Computed properties of Hf2WCu (P4/mmm)

Hf2WCu was derived from Ti2WCu (P4/mmm) by replacing Ti by Hf.

r2SCAN: meta-GGA DFT (VASP), gave the structure
HSE06: hybrid DFT (VASP), at the r2SCAN geometry
PBEsol: plane-wave DFT (VASP), relaxed for itself

Computing times, on virtual CPUs of a shared Intel Xeon server
Method | k-points | One run
r2SCAN (VASP) | 13×13×7 | 5.5 min on 1 CPU
PBEsol (VASP) | 13×13×7 | 80 s on 1 CPU
rMS-RPBEl (VASP) | 13×13×7 | 2.8 min on 2 CPUs
HSE06 (VASP) | 12×12×6 | 17 min on 16 CPUs
One run is the wall time to compute the 4-atom cell from scratch, at fixed geometry with those k-points, plus any analysis of its bands, orbitals and charges, which differs between methods. HSE06 (VASP) takes its exact exchange from every second k-point along each axis.

r2SCAN: r2SCAN wasn't tried, as PBEsol gave no value, with this reason: “The thermal expansion follows from the elastic constants, which in this metal change too much with the k-mesh or smearing.” HSE06 tends to make a metal's bands too wide and its moments too large, so a GGA is often nearer to measurement. The density of states is a broadened average over interpolated bands, and can be 20% or more from the value at the Fermi level itself.

The crystal is tetragonal (P4/mmm). Its primitive cell in JSON:
{"lattice_angstrom": [[3.3142, 0.0, 0.0], [0.0, 3.3142, 0.0], [0.0, 0.0, 6.4145]], "species": ["Hf", "Hf", "Cu", "W"], "fractional": [[0.0, 0.0, 0.2475], [0.0, 0.0, 0.7525], [0.5, 0.5, 0.5], [0.5, 0.5, 0.0]]}

Property | Method and value
Formation energy (eV/atom) | r2SCAN gives −0.030, PBEsol gives −0.046
Volume per atom (Å³) | r2SCAN gives 17.61, PBEsol gives 17.20
Bulk modulus (GPa) | PBEsol gives 155
Density of states at E_F (states/eV per atom) | r2SCAN gives 0.87, HSE06 gives 0.68, PBEsol gives 0.87
Shear modulus (GPa) | PBEsol gives 60
Debye temperature from elasticity (K) | PBEsol gives 263

It has no band gap in r2SCAN, and the states at the Fermi level are mainly Hf d and W d. It has none in HSE06 either. The machine-learned potential PET-OMAD-S disagrees on the shear modulus, giving 43 GPa.

At 0 K, PBEsol finds no imaginary vibration at the zone centre.